Relaxed structures: HfO2

In HfO2, every Hf atom was replaced by Ti, V or Zr. Each began in the structure of HfO2, and the atoms and the lattice relaxed within its symmetry.

HfO2 (P21/c), relaxed in PBEsol (Quantum ESPRESSO):
{"group": "P2_1/c", "cell": {"a": 5.086, "b": 5.167, "c": 5.254, "beta": 99.63}, "sites": [["Hf", "4e", 0.2772, 0.0427, 0.2077], ["O", "4e", 0.0716, 0.162, 0.8402], ["O", "4e", 0.447, 0.7417, 0.9807]]}

VO2 (P21/c), spin-polarized, relaxed in PBEsol (Quantum ESPRESSO):
{"group": "P2_1/c", "cell": {"a": 4.719, "b": 4.769, "c": 4.899, "beta": 101.52}, "sites": [["O", "4e", 0.0681, 0.1671, 0.8477], ["O", "4e", 0.4419, 0.7409, 0.9819], ["V", "4e", 0.2782, 0.0528, 0.2048]]}

VO2 (P21/c), held on the lattice of HfO2, spin-polarized, relaxed in PBEsol (Quantum ESPRESSO):
{"group": "P2_1/c", "cell": {"a": 5.086, "b": 5.167, "c": 5.254, "beta": 99.63}, "sites": [["O", "4e", 0.0944, 0.1663, 0.8752], ["O", "4e", 0.4537, 0.6871, 0.814], ["V", "4e", 0.2686, 0.0985, 0.1968]]}
